Relaxed structures: Ta2O5

The amount of N in Ta2O5 was varied, by putting it in place of one O atom (site 2 of 3) in cells of 70, 42 and 28 atoms. In each cell the atoms and the lattice relaxed.

Ta2O5 (Cmmm), relaxed in PBE:
{"group": "Cmmm", "cell": {"a": 3.866, "b": 13.14, "c": 3.886}, "sites": [["O", "2b", 0, 0.5, 0], ["O", "4i", 0, 0.185, 0], ["O", "4j", 0, 0.3516, 0.5], ["Ta", "4i", 0, 0.3545, 0]]}

N substituting for O (site 2 of 3) in Ta2O5 (Cmmm), 2% N, spin-polarized, relaxed in PBE:
70
Lattice="1.9871 -7.775 6.5559 -1.8848 7.775 6.586 -7.7467 -7.7758 0.0603" pbc="T T T"
O -4.834 -3.893 0.892
O -0.99 0.004 0.899
Ta -6.768 -7.776 1.378
O -6.766 -5.836 1.376
Ta -2.894 -3.888 1.403
O -2.913 -1.948 1.362
O -6.753 -7.776 3.341
O -6.747 -3.894 3.342
O -2.879 -3.888 3.313
O 0.988 -3.882 3.282
O -2.906 -0.004 3.314
Ta -6.738 -7.776 5.223
Ta -2.871 -7.767 5.223
O 1.048 -5.84 5.236
Ta -2.865 -3.888 5.228
Ta -6.712 0.002 5.224
Ta -2.858 -0.009 5.223
Ta -2.861 3.873 5.227
Ta -6.738 -11.653 5.257
O -6.74 -9.727 5.306
O -2.881 -9.725 5.252
O -6.735 -5.825 5.306
O -2.892 -5.828 5.258
Ta -6.738 -3.899 5.257
O -6.777 -1.936 5.297
O -2.837 -1.947 5.258
O -2.848 1.949 5.252
O -4.806 -7.781 5.744
O -0.953 -7.77 5.745
O -4.802 -3.859 5.749
O -0.92 -3.916 5.718
O -0.915 0.005 5.714
O -4.799 -11.665 5.758
O -8.669 -3.886 5.788
O -4.768 -0.005 5.775
O -2.861 -7.78 7.436
O -2.847 -3.888 7.441
O 1.023 -3.9 7.423
O -2.834 0.005 7.436
O -2.848 3.892 7.448
O -6.721 -7.776 7.491
O -6.718 -3.875 7.484
O -6.691 -0.004 7.515
O -4.79 -9.726 7.94
O -4.784 -5.827 7.924
O -0.934 -5.829 7.932
O -0.903 -1.948 7.894
Ta -0.904 -0.009 7.937
O -4.761 1.948 7.947
O -0.897 1.95 7.909
Ta -4.78 -11.654 7.984
Ta -4.782 -7.766 7.967
Ta -0.912 -7.779 7.954
Ta -4.779 -3.881 7.986
Ta -0.907 -3.895 7.956
O -8.656 -1.941 7.962
O -4.753 -1.947 7.961
Ta -4.775 0.003 7.984
Ta -0.906 3.878 7.954
O -0.961 -0.006 9.843
O -4.696 -7.77 9.872
O -4.762 -3.908 9.899
O -0.895 -3.868 9.869
O -4.738 0.003 9.9
Ta -4.752 -3.873 11.813
O -0.845 -1.937 11.835
Ta -0.902 -0.002 11.75
O -4.781 -5.839 11.866
N -6.683 -7.776 12.315
O -2.809 -3.888 12.3

N substituting for O (site 2 of 3) in Ta2O5 (Cmmm), 3.33% N, spin-polarized, relaxed in PBE:
42
Lattice="-3.8784 7.7775 0.0302 5.8686 -0.0001 6.5258 5.7663 -0.0001 -6.6164" pbc="T T T"
Ta 6.746 0 -5.299
O 2.868 5.836 -5.277
Ta 2.868 3.879 -5.214
O 6.761 0 -3.336
O 2.887 3.898 -3.302
O 6.757 3.879 -3.332
O -0.927 7.775 -3.293
Ta 2.922 0.007 -1.42
Ta 6.776 0 -1.448
O 6.783 1.951 -1.373
Ta 2.897 3.907 -1.385
Ta 6.778 3.871 -1.415
O 6.815 5.835 -1.379
O 2.86 1.942 -1.348
O -1.011 5.837 -1.31
O 2.893 5.827 -1.343
N 0.963 0 -0.895
O 4.867 0.003 -0.877
O 0.958 3.901 -0.865
O 4.841 3.889 -0.905
O 8.725 3.876 -0.925
O 4.815 7.774 -0.877
O 2.936 0 0.847
O 6.794 0 0.828
O 10.652 0 0.787
O 2.917 3.877 0.831
O 6.792 3.901 0.8
O -0.963 3.889 0.869
Ta 4.86 0.006 1.325
O 0.979 1.941 1.309
O 4.874 1.952 1.296
O 8.721 1.954 1.269
Ta 4.859 3.889 1.343
O 0.995 5.824 1.329
O 4.842 5.825 1.297
Ta 4.857 7.772 1.325
Ta 0.98 3.898 1.372
O 4.805 0.002 3.234
O 4.873 3.889 3.258
O 4.92 1.94 5.215
Ta 4.888 3.889 5.171
Ta 0.986 7.77 5.166

N substituting for O (site 2 of 3) in Ta2O5 (Cmmm), 5% N, spin-polarized, relaxed in PBE:
28
Lattice="0 7.7782 0 1.9941 3.8891 6.5561 7.7693 3.8891 -0.0599" pbc="T T T"
O 2.908 3.889 0.845
O 6.785 3.889 0.812
O 6.809 7.778 0.809
O 2.946 7.778 0.865
O 0.984 1.939 1.303
Ta 4.87 3.889 1.331
O 0.984 5.839 1.303
O 4.859 5.835 1.302
Ta 0.988 7.778 1.318
Ta 4.875 7.778 1.347
O 4.859 9.721 1.302
Ta 0.968 3.889 1.359
O 8.694 7.778 3.201
O 4.948 11.667 3.241
O 8.749 11.667 3.22
O 4.91 7.778 3.268
Ta 8.763 7.778 5.117
Ta 4.925 11.667 5.143
Ta 8.785 11.667 5.109
O 4.851 5.826 5.226
Ta 4.887 7.778 5.176
O 4.851 9.73 5.226
O 8.828 9.713 5.184
O 8.828 13.622 5.184
O 2.953 7.778 5.69
O 6.808 7.778 5.674
N 2.962 11.667 5.661
O 6.881 11.667 5.671
